Relaxed structures: MoRuAl4

Films of MoRuAl4 with (010) faces were cut to different thicknesses. Each has the bulk's composition, and bare surfaces. Indices refer to the conventional cell of the ordered crystal (Cmmm). On the tetragonal axes of the simpler crystal in which Mo and Ru aren't told apart, (010) is of the type {001}. The in-plane lattice was held at the bulk's, and all atoms relaxed.

MoRuAl4 (Cmmm), relaxed in PBEsol (VASP):
{"group": "Cmmm", "cell": {"a": 4.507, "b": 8.482, "c": 4.522}, "sites": [["Al", "4i", 0, 0.3423, 0], ["Al", "4j", 0, 0.1594, 0.5], ["Mo", "2c", 0, 0.5, 0.5], ["Ru", "2a", 0, 0, 0]]}

The (010) surface of MoRuAl4 (Cmmm), 4.2 Å film, relaxed in PBEsol (VASP):
6
Lattice="4.522 0 0 0 4.5069 0 0 0 15.7027" pbc="T T F"
Al 0 0 6.571
Al 2.261 2.253 6.57
Mo 2.261 0 7.851
Ru 0 2.253 7.851
Al 0 0 9.132
Al 2.261 2.253 9.133

The (010) surface of MoRuAl4 (Cmmm), 8.5 Å film, relaxed in PBEsol (VASP):
12
Lattice="4.522 0 0 0 4.5069 0 0 0 19.94" pbc="T T F"
Al 0 0 6.611
Al 2.261 2.253 6.617
Mo 2.261 0 7.771
Ru 0 2.253 8.009
Al 0 0 9.23
Al 2.261 2.253 9.24
Al 2.261 0 10.7
Al 0 2.253 10.71
Ru 0 0 11.931
Mo 2.261 2.253 12.169
Al 2.261 0 13.323
Al 0 2.253 13.329

The (010) surface of MoRuAl4 (Cmmm), 12.7 Å film, relaxed in PBEsol (VASP):
18
Lattice="4.522 0 0 0 4.5069 0 0 0 24.1773" pbc="T T F"
Al 0 0 6.591
Al 2.261 2.253 6.604
Mo 2.261 0 7.757
Ru 0 2.253 7.996
Al 0 0 9.224
Al 2.261 2.253 9.247
Al 2.261 0 10.742
Al 0 2.253 10.744
Ru 0 0 12.089
Mo 2.261 2.253 12.089
Al 2.261 0 13.435
Al 0 2.253 13.433
Al 2.261 2.253 14.93
Al 0 0 14.953
Ru 0 2.253 16.181
Mo 2.261 0 16.42
Al 0 0 17.586
Al 2.261 2.253 17.574

The (010) surface of MoRuAl4 (Cmmm), 16.9 Å film, relaxed in PBEsol (VASP):
24
Lattice="4.522 0 0 0 4.5069 0 0 0 28.4146" pbc="T T F"
Al 0 0 6.585
Al 2.261 2.253 6.592
Mo 2.261 0 7.747
Ru 0 2.253 7.994
Al 0 0 9.217
Al 2.261 2.253 9.23
Al 2.261 0 10.731
Al 0 2.253 10.721
Ru 0 0 12.029
Mo 2.261 2.253 12.097
Al 2.261 0 13.432
Al 0 2.253 13.401
Al 0 0 15.014
Al 2.261 2.253 14.983
Mo 2.261 0 16.318
Ru 0 2.253 16.386
Al 0 0 17.694
Al 2.261 2.253 17.684
Al 2.261 0 19.184
Al 0 2.253 19.198
Ru 0 0 20.421
Mo 2.261 2.253 20.667
Al 2.261 0 21.823
Al 0 2.253 21.829
